V5CdC2 (Immm)

V5CdC2 was derived from V5AlC2 (Immm) by replacing Al by Cd.

r2SCAN: meta-GGA DFT (our DFT code), gave the structure
HSE06: hybrid DFT (our DFT code), relaxed for itself
PBEsol: plane-wave DFT (our DFT code), relaxed for itself
PET-OMat-S: machine-learned potential, relaxed for itself

Computing times, on virtual CPUs of a shared AMD EPYC server
Method | k-points | One run
r2SCAN (our DFT code) | 12×12×12 | 2 min on 1 CPU
r2SCAN (VASP) | 12×12×12 | not given
PBEsol (our DFT code) | 12×12×12 | 83 s on 1 CPU
r2SCAN+rVV10 (our DFT code) | 12×12×12 | 79 s on 1 CPU
HSEsol (our DFT code) | 10×10×10 | 52 s on 12 CPUs
HSE06 (our DFT code) | 10×10×10 | 50 s on 12 CPUs
PET-OMat-S | n/a | under 1 s on 1 CPU
One run is the wall time to compute the 8-atom cell from scratch, at fixed geometry with those k-points, plus any analysis of its bands, orbitals and charges, which differs between methods.

The formation energy's elemental references include diamond-cubic C. HSE06 tends to make a metal's bands too wide and its moments too large, so a GGA is often nearer to measurement. The density of states is a broadened average over interpolated bands, and can be 20% or more from the value at the Fermi level itself.

data_V5CdC2
_symmetry_space_group_name_H-M 'Immm'
_symmetry_Int_Tables_number 71
_cell_length_a 3.117
_cell_length_b 5.518
_cell_length_c 11.095
_cell_angle_alpha 90
_cell_angle_beta 90
_cell_angle_gamma 90
loop_
_atom_site_label
_atom_site_fract_x
_atom_site_fract_y
_atom_site_fract_z
C1 0 0 0.196
Cd1 0 0.5 0
V1 0 0 0
V2 0 0.2651 0.3427

At 0 K, PBEsol finds no imaginary vibration at the zone centre.

Formation energy (eV/atom): r2SCAN gives −0.296, HSE06 gives −0.332, PBEsol gives −0.267, PET-OMat-S gives −0.216
Volume per atom (Å³): r2SCAN gives 11.93, HSE06 gives 11.75, PBEsol gives 11.69, PET-OMat-S gives 12.18
Bulk modulus (GPa): PBEsol gives 214, PET-OMat-S gives 180
Density of states at E_F (states/eV per atom): r2SCAN gives 0.51, HSE06 gives 0.37, PBEsol gives 0.60
Shear modulus (GPa): PBEsol gives 93, PET-OMat-S gives 67
Debye temperature from elasticity (K): PBEsol gives 538, PET-OMat-S gives 459

It has no band gap in r2SCAN, and the states at the Fermi level are mainly V d. It has none in HSEsol or HSE06 either.